Crystal record: HfNbMo3 (R3m)

HfNbMo3 was derived from TaNbMo3 (R3m; itself made from Mo by substitution) by replacing Ta by Hf.

We optimised the atoms and lattice with plane-wave r2SCAN in our DFT code, keeping the symmetry. For comparison we relaxed it with the hybrid HSE06 (our DFT code).

Computing times, on virtual CPUs of a shared AMD EPYC server
Method | k-points | One run
r2SCAN (our DFT code) | 9×9×9 | 69 s on 1 CPU
OFR2 (VASP) | 9×9×9 | not given
LAK (VASP) | 9×9×9 | not given
HSE06 (our DFT code) | 7×7×7 | 54 s on 4 CPUs
One run is the wall time to compute the 5-atom cell from scratch, at fixed geometry with those k-points, plus any analysis of its bands, orbitals and charges, which differs between methods.

The plasma energy is the unscreened one, from the bands' slopes on the Fermi surface, which was sampled on a fine grid of its own, and not on the k-mesh. It is not the plasmon's energy, which is shifted by transitions between bands. Among metals that have been measured, Drude fits to optical data mostly come within 10% of such values for simple and noble metals. They are up to about 40% lower for transition metals and their compounds, and lower still for strongly correlated ones. The mean over directions is a root mean square. Spin-orbit coupling can matter with Hf: in tests on metals with 5d elements, it lowered the plasma energy by 5% typically and 17% at most. The resistivity is only the part that phonons cause in a perfect, ordered crystal, by the Boltzmann equation with harmonic phonons and no thermal expansion. In tests, half of 74 compounds measured 1.1 to 2 times r2SCAN's value, or 1.2 to 2.1 times PBEsol's, in part from their defects. A quarter measured more, carbides often several times as much, and a few about a third less than was computed. Spin-orbit coupling is left out, and can matter with Hf: in tests with Ta, W, Re, Ir and Pt, leaving it out put the resistivity 4 to 36% low. The mean over directions is the inverse of the mean conductivity, and is near a polycrystal's value. HSE06 tends to make a metal's bands too wide and its moments too large, so a GGA is often nearer to measurement.

The crystal is trigonal, R3m (No. 160, hexagonal axes), with a = 4.523 Å, c = 14.405 Å. Its sites are Nb 3a (0, 0, 0.3946); Mo 3a (0, 0, 0.0031), 3a (0, 0, 0.8074), 3a (0, 0, 0.1924); Hf 3a (0, 0, 0.6025).

Property | Method and value
Formation energy (eV/atom) | r2SCAN gives −0.100, HSE06 gives −0.083
Volume per atom (Å³) | r2SCAN gives 17.02, HSE06 gives 16.84
Resistivity from phonons at 300 K (mean over directions), in μΩ cm | r2SCAN gives 11.5
Drude plasma energy (mean over directions), in eV | r2SCAN gives 5.62

It has no band gap in r2SCAN. It has none in HSE06 either.

At 0 K, r2SCAN finds no imaginary vibration in a supercell of 320 atoms.